Relaxed structures: WOBr4

In WOBr4, every W atom was replaced by Mo or Te. Each began in the structure of WOBr4, and the atoms and the lattice relaxed within its symmetry.

WOBr4 (I4), relaxed in optPBE-vdW (VASP):
{"group": "I4", "cell": {"a": 9.293, "c": 3.872}, "sites": [["Br", "8c", 0.0696, 0.7422, 0.9619], ["O", "2a", 0, 0, 0.4463], ["W", "2a", 0, 0, 0.9115]]}

MoOBr4 (I4), relaxed in r2SCAN+rVV10 (VASP):
{"group": "I4", "cell": {"a": 8.897, "c": 3.928}, "sites": [["Br", "8c", 0.0741, 0.736, 0.9684], ["Mo", "2a", 0, 0, 0.8838], ["O", "2a", 0, 0, 0.4481]]}

MoOBr4 (I4), relaxed in rev-vdW-DF2 (VASP):
{"group": "I4", "cell": {"a": 8.904, "c": 3.889}, "sites": [["Br", "8c", 0.0758, 0.7344, 0.9671], ["Mo", "2a", 0, 0, 0.8922], ["O", "2a", 0, 0, 0.445]]}

MoOBr4 (I4), relaxed in optPBE-vdW (VASP):
{"group": "I4", "cell": {"a": 9.122, "c": 3.972}, "sites": [["Br", "8c", 0.0724, 0.7392, 0.9678], ["Mo", "2a", 0, 0, 0.885], ["O", "2a", 0, 0, 0.4494]]}

MoOBr4 (I4), relaxed in LDA (SIESTA):
{"group": "I4", "cell": {"a": 8.474, "c": 3.757}, "sites": [["Br", "8c", 0.0832, 0.7242, 0.9627], ["Mo", "2a", 0, 0, 0.9137], ["O", "2a", 0, 0, 0.4411]]}

TeOBr4 (I4/m), unstable to distortion according to a learned potential, relaxed in rev-vdW-DF2 (VASP):
{"group": "I4/m", "cell": {"a": 9.042, "c": 3.934}, "sites": [["Br", "8h", 0.0717, 0.7216, 0.5], ["O", "2a", 0, 0, 0], ["Te", "2b", 0, 0, 0.5]]}

TeOBr4 (I4/m), unstable to distortion according to a learned potential, relaxed in optPBE-vdW (VASP):
{"group": "I4/m", "cell": {"a": 9.271, "c": 3.961}, "sites": [["Br", "8h", 0.0683, 0.7256, 0.5], ["O", "2a", 0, 0, 0], ["Te", "2b", 0, 0, 0.5]]}

TeOBr4 (I4/m), held on the lattice of WOBr4, relaxed in r2SCAN+rVV10 (VASP):
{"group": "I4/m", "cell": {"a": 9.049, "c": 3.839}, "sites": [["Br", "8h", 0.0682, 0.7277, 0.5], ["O", "2a", 0, 0, 0], ["Te", "2b", 0, 0, 0.5]]}

TeOBr4 (I4/m), held on the lattice of WOBr4, relaxed in rev-vdW-DF2 (VASP):
{"group": "I4/m", "cell": {"a": 9.066, "c": 3.823}, "sites": [["Br", "8h", 0.0709, 0.7225, 0.5], ["O", "2a", 0, 0, 0], ["Te", "2b", 0, 0, 0.5]]}

TeOBr4 (I4/m), held on the lattice of WOBr4, relaxed in optPBE-vdW (VASP):
{"group": "I4/m", "cell": {"a": 9.297, "c": 3.872}, "sites": [["Br", "8h", 0.0675, 0.7263, 0.5], ["O", "2a", 0, 0, 0], ["Te", "2b", 0, 0, 0.5]]}
